Relaxed structures: HfZr3O8

In HfZr3O8, every Zr atom was replaced by Ti or Sn. Each began in the structure of HfZr3O8, and the atoms and the lattice relaxed within its symmetry.

HfZr3O8 (P-4m2), relaxed in WC (GPAW):
{"group": "P-4m2", "cell": {"a": 3.575, "c": 10.327}, "sites": [["Hf", "1d", 0, 0, 0.5], ["O", "2g", 0, 0.5, 0.1493], ["O", "2g", 0, 0.5, 0.3992], ["O", "2g", 0, 0.5, 0.6487], ["O", "2g", 0, 0.5, 0.8992], ["Zr", "1a", 0, 0, 0], ["Zr", "2f", 0.5, 0.5, 0.2502]]}

HfTi3O8 (P-4m2), unstable to distortion according to a learned potential, relaxed in r2SCAN (VASP):
{"group": "P-4m2", "cell": {"a": 3.427, "c": 10.326}, "sites": [["Hf", "1d", 0, 0, 0.5], ["O", "2g", 0, 0.5, 0.1625], ["O", "2g", 0, 0.5, 0.4042], ["O", "2g", 0, 0.5, 0.6685], ["O", "2g", 0, 0.5, 0.9167], ["Ti", "1a", 0, 0, 0], ["Ti", "2f", 0.5, 0.5, 0.2464]]}

HfTi3O8 (P-4m2), unstable to distortion according to a learned potential, relaxed in revPBE (SIESTA):
{"group": "P-4m2", "cell": {"a": 3.468, "c": 10.732}, "sites": [["Hf", "1d", 0, 0, 0.5], ["O", "2g", 0, 0.5, 0.1682], ["O", "2g", 0, 0.5, 0.408], ["O", "2g", 0, 0.5, 0.6735], ["O", "2g", 0, 0.5, 0.9221], ["Ti", "1a", 0, 0, 0], ["Ti", "2f", 0.5, 0.5, 0.2468]]}

HfSn3O8 (P-4m2), unstable to distortion according to a learned potential, relaxed in WC (GPAW):
{"group": "P-4m2", "cell": {"a": 3.559, "c": 10.683}, "sites": [["Hf", "1d", 0, 0, 0.5], ["O", "2g", 0, 0.5, 0.1586], ["O", "2g", 0, 0.5, 0.4081], ["O", "2g", 0, 0.5, 0.6553], ["O", "2g", 0, 0.5, 0.9074], ["Sn", "1a", 0, 0, 0], ["Sn", "2f", 0.5, 0.5, 0.2511]]}

HfSn3O8 (P-4m2), unstable to distortion according to a learned potential, relaxed in r2SCAN (VASP):
{"group": "P-4m2", "cell": {"a": 3.551, "c": 10.68}, "sites": [["Hf", "1d", 0, 0, 0.5], ["O", "2g", 0, 0.5, 0.1593], ["O", "2g", 0, 0.5, 0.4095], ["O", "2g", 0, 0.5, 0.6567], ["O", "2g", 0, 0.5, 0.9083], ["Sn", "1a", 0, 0, 0], ["Sn", "2f", 0.5, 0.5, 0.2509]]}

HfSn3O8 (P-4m2), unstable to distortion according to a learned potential, relaxed in revPBE (SIESTA):
{"group": "P-4m2", "cell": {"a": 3.641, "c": 11.021}, "sites": [["Hf", "1d", 0, 0, 0.5], ["O", "2g", 0, 0.5, 0.1589], ["O", "2g", 0, 0.5, 0.4125], ["O", "2g", 0, 0.5, 0.6544], ["O", "2g", 0, 0.5, 0.9068], ["Sn", "1a", 0, 0, 0], ["Sn", "2f", 0.5, 0.5, 0.2518]]}

HfSn3O8 (P-4m2), held on the lattice of HfZr3O8, relaxed in r2SCAN (VASP):
{"group": "P-4m2", "cell": {"a": 3.592, "c": 10.423}, "sites": [["Hf", "1d", 0, 0, 0.5], ["O", "2g", 0, 0.5, 0.1572], ["O", "2g", 0, 0.5, 0.4079], ["O", "2g", 0, 0.5, 0.6553], ["O", "2g", 0, 0.5, 0.9065], ["Sn", "1a", 0, 0, 0], ["Sn", "2f", 0.5, 0.5, 0.2505]]}

HfSn3O8 (P-4m2), held on the lattice of HfZr3O8, relaxed in revPBE (SIESTA):
{"group": "P-4m2", "cell": {"a": 3.637, "c": 10.639}, "sites": [["Hf", "1d", 0, 0, 0.5], ["O", "2g", 0, 0.5, 0.1544], ["O", "2g", 0, 0.5, 0.4079], ["O", "2g", 0, 0.5, 0.6511], ["O", "2g", 0, 0.5, 0.9027], ["Sn", "1a", 0, 0, 0], ["Sn", "2f", 0.5, 0.5, 0.2512]]}
